Relaxed structures: MgGeN2

In MgGeN2, every N atom was replaced by P or As. Each began in the structure of MgGeN2, and the atoms and the lattice relaxed within its symmetry.

MgGeN2 (P3m1), relaxed in SCAN (VASP) (doubtful: the result may have an error that comes from the set-up or the analysis):
{"group": "P3m1", "cell": {"a": 3.208, "c": 5.342}, "sites": [["Ge", "1c", "2/3", "1/3", 0.0269], ["Mg", "1a", 0, 0, 0.4884], ["N", "1a", 0, 0, 0.8888], ["N", "1c", "2/3", "1/3", 0.3559]]}

MgGeP2 (P3m1), relaxed in r2SCAN (VASP) (doubtful: the result may have an error that comes from the set-up or the analysis):
{"group": "P3m1", "cell": {"a": 3.956, "c": 6.632}, "sites": [["Ge", "1c", "2/3", "1/3", 0.0292], ["Mg", "1a", 0, 0, 0.4851], ["P", "1a", 0, 0, 0.8816], ["P", "1c", "2/3", "1/3", 0.3641]]}

MgGeP2 (P3m1), relaxed in PBEsol (Quantum ESPRESSO) (doubtful: the result may have an error that comes from the set-up or the analysis):
{"group": "P3m1", "cell": {"a": 3.945, "c": 6.637}, "sites": [["Ge", "1c", "2/3", "1/3", 0.0278], ["Mg", "1a", 0, 0, 0.4872], ["P", "1a", 0, 0, 0.8812], ["P", "1c", "2/3", "1/3", 0.3638]]}

MgGeP2 (P3m1), relaxed in PBE (VASP) (doubtful: the result may have an error that comes from the set-up or the analysis):
{"group": "P3m1", "cell": {"a": 4.0, "c": 6.67}, "sites": [["Ge", "1c", "2/3", "1/3", 0.029], ["Mg", "1a", 0, 0, 0.4837], ["P", "1a", 0, 0, 0.881], ["P", "1c", "2/3", "1/3", 0.3663]]}

MgGeP2 (P3m1), relaxed in AM05 (SIESTA) (doubtful: the result may have an error that comes from the set-up or the analysis):
{"group": "P3m1", "cell": {"a": 3.998, "c": 6.661}, "sites": [["Ge", "1c", "2/3", "1/3", 0.0279], ["Mg", "1a", 0, 0, 0.4843], ["P", "1a", 0, 0, 0.8814], ["P", "1c", "2/3", "1/3", 0.3664]]}

MgGeAs2 (P3m1), relaxed in PBE (VASP) (doubtful: the result may have an error that comes from the set-up or the analysis):
{"group": "P3m1", "cell": {"a": 4.185, "c": 6.898}, "sites": [["As", "1a", 0, 0, 0.8786], ["As", "1c", "2/3", "1/3", 0.3735], ["Ge", "1c", "2/3", "1/3", 0.0279], ["Mg", "1a", 0, 0, 0.48]]}

MgGeAs2 (P3m1), relaxed in AM05 (SIESTA) (doubtful: the result may have an error that comes from the set-up or the analysis):
{"group": "P3m1", "cell": {"a": 4.179, "c": 6.866}, "sites": [["As", "1a", 0, 0, 0.8795], ["As", "1c", "2/3", "1/3", 0.3739], ["Ge", "1c", "2/3", "1/3", 0.0273], ["Mg", "1a", 0, 0, 0.4794]]}
